Relaxed structures: Al7As5Sb2

One point defect at a time was put into Al7As5Sb2: Al vacancy (site 6 of 7); As vacancy (site 3 of 5). The perfect cell has 42 atoms. Its lattice was held, and the atoms relaxed.

A neutral Al vacancy (site 6 of 7) in Al7As5Sb2 (R3m), 42-atom cell, relaxed in r2SCAN (VASP):
41
Lattice="6.1728 3.5638 0 6.1728 -3.5638 0 -2.0576 -1.1879 -23.5708" pbc="T T T"
As 2.057 -1.201 -21.273
As 6.161 -1.182 -21.273
As 4.125 2.382 -21.274
Al 0.014 0.008 -20.482
Al 4.1 0.008 -20.482
Al 8.23 -0.018 -20.482
Sb 8.231 -0.359 -17.804
Sb 0.309 0.179 -17.804
Sb 3.805 0.18 -17.804
Al 4.115 -2.375 -16.896
Al 6.174 1.188 -16.896
Sb 2.057 1.188 -14.516
Sb 4.115 -2.376 -14.206
Sb 6.173 1.188 -14.206
Al 6.281 -1.25 -13.148
Al 2.057 -1.063 -13.148
Al 4.007 2.313 -13.149
As 2.058 -1.188 -10.691
As 6.173 -1.188 -10.691
As 4.116 2.376 -10.691
Al 0.003 0.002 -9.908
Al 4.113 0.002 -9.908
Al 8.23 -0.003 -9.908
As 0 0 -7.444
As 4.117 -0.001 -7.444
As 8.23 0.002 -7.444
Al 4.116 -2.377 -6.659
Al 2.059 1.189 -6.661
Al 6.172 1.189 -6.659
As 4.115 -2.378 -4.196
As 2.06 1.189 -4.197
As 6.171 1.189 -4.196
Al 2.058 -1.188 -3.417
Al 6.173 -1.188 -3.417
Al 4.115 2.376 -3.405
As 2.057 -1.188 -0.956
As 6.173 -1.188 -0.956
As 4.115 2.376 -0.936
Al 0.007 0.004 -0.167
Al 4.115 -0.009 -0.166
Al 8.223 0.004 -0.166

A neutral Al vacancy (site 6 of 7) in Al7As5Sb2 (R3m), 42-atom cell, relaxed in PBEsol (VASP):
41
Lattice="6.1713 3.563 0 6.1713 -3.563 0 -2.0571 -1.1877 -23.5595" pbc="T T T"
As 2.056 -1.203 -21.237
As 6.157 -1.181 -21.237
As 4.125 2.382 -21.237
Al 0.016 0.009 -20.439
Al 4.096 0.009 -20.438
Al 8.227 -0.02 -20.438
Sb 8.227 -0.398 -17.763
Sb 0.343 0.198 -17.763
Sb 3.769 0.198 -17.763
Al 4.113 -2.376 -16.909
Al 6.17 1.187 -16.909
Sb 2.059 1.189 -14.615
Sb 4.115 -2.375 -14.217
Sb 6.172 1.188 -14.217
Al 6.302 -1.262 -13.17
Al 2.058 -1.038 -13.17
Al 3.987 2.302 -13.169
As 2.058 -1.184 -10.708
As 6.175 -1.189 -10.708
As 4.112 2.374 -10.706
Al 0.004 0.002 -9.918
Al 4.113 0.001 -9.918
Al 8.229 -0.002 -9.918
As 0 0 -7.448
As 4.117 -0.002 -7.449
As 8.228 0.004 -7.449
Al 4.115 -2.377 -6.658
Al 2.06 1.189 -6.664
Al 6.17 1.189 -6.658
As 4.114 -2.378 -4.19
As 2.06 1.189 -4.193
As 6.169 1.189 -4.19
Al 2.057 -1.187 -3.409
Al 6.172 -1.188 -3.409
Al 4.114 2.375 -3.393
As 2.056 -1.188 -0.942
As 6.171 -1.188 -0.942
As 4.113 2.375 -0.917
Al 0.008 0.005 -0.147
Al 4.114 -0.011 -0.147
Al 8.219 0.005 -0.147

A neutral As vacancy (site 3 of 5) in Al7As5Sb2 (R3m), 42-atom cell, spin-polarized, relaxed in r2SCAN (VASP):
41
Lattice="6.1728 3.5638 0 6.1728 -3.5638 0 -2.0576 -1.1879 -23.5708" pbc="T T T"
As 2.063 -1.182 -21.321
As 6.18 -1.186 -21.321
As 4.127 2.383 -21.337
Al 0.004 0.002 -20.514
Al 4.121 0.006 -20.531
Al 8.239 0.002 -20.531
Sb -0.013 -0.007 -17.82
Sb 4.106 -0.003 -17.846
Sb 8.223 -0.006 -17.846
Al 4.096 -2.374 -16.776
Al 2.052 1.184 -16.78
Al 6.165 1.171 -16.776
Sb 4.057 -2.372 -14.099
Sb 6.147 1.136 -14.099
Sb 2.045 1.181 -14.105
Al 4.119 2.378 -13.059
Al 6.141 -1.255 -13.024
Al 1.984 -1.182 -13.024
As 4.103 2.369 -10.592
As 6.12 -1.291 -10.546
As 1.942 -1.182 -10.546
Al 4.063 -0.025 -9.905
Al 8.182 -0.033 -9.905
Al -0.105 -0.061 -9.424
As 4.14 0.009 -7.465
As 8.251 0.016 -7.465
Al 4.247 -2.43 -6.865
Al 6.192 1.329 -6.865
Al 2.11 1.218 -6.722
As 4.186 -2.38 -4.358
As 6.205 1.252 -4.358
As 2.072 1.196 -4.269
Al 2.104 -1.19 -3.532
Al 6.194 -1.147 -3.532
Al 4.159 2.401 -3.51
As 2.088 -1.186 -1.046
As 6.19 -1.163 -1.046
As 4.134 2.387 -1.032
Al 0.024 0.014 -0.254
Al 4.132 0.011 -0.232
Al 8.248 0.01 -0.232

A neutral As vacancy (site 3 of 5) in Al7As5Sb2 (R3m), 42-atom cell, spin-polarized, relaxed in PBEsol (VASP):
41
Lattice="6.1713 3.563 0 6.1713 -3.563 0 -2.0571 -1.1877 -23.5595" pbc="T T T"
As 2.055 -1.186 -21.321
As 6.172 -1.191 -21.321
As 4.117 2.377 -21.341
Al -0.003 -0.002 -20.512
Al 4.114 0.003 -20.533
Al 8.231 -0.001 -20.533
Sb -0.003 -0.002 -17.809
Sb 4.113 0.002 -17.842
Sb 8.229 -0.002 -17.842
Al 4.102 -2.368 -16.752
Al 2.064 1.192 -16.753
Al 6.172 1.174 -16.752
Sb 4.07 -2.354 -14.077
Sb 6.168 1.138 -14.077
Sb 2.085 1.204 -14.079
Al 6.165 -1.256 -12.971
Al 1.995 -1.159 -12.971
Al 4.161 2.403 -12.987
As 6.155 -1.294 -10.502
As 1.957 -1.149 -10.502
As 4.176 2.411 -10.521
Al 4.098 -0.007 -9.891
Al 8.214 -0.011 -9.891
Al -0.034 -0.02 -9.241
As 4.122 0.008 -7.452
As 8.24 0.003 -7.452
Al 4.257 -2.44 -6.885
Al 6.187 1.344 -6.885
Al 1.977 1.142 -6.835
As 4.16 -2.393 -4.378
As 6.179 1.236 -4.378
As 2.029 1.172 -4.344
Al 2.077 -1.197 -3.562
Al 6.173 -1.166 -3.562
Al 4.117 2.377 -3.558
As 2.071 -1.195 -1.066
As 6.172 -1.172 -1.066
As 4.109 2.372 -1.064
Al 0.005 0.003 -0.283
Al 4.115 0.003 -0.254
Al 8.231 -0.001 -0.254
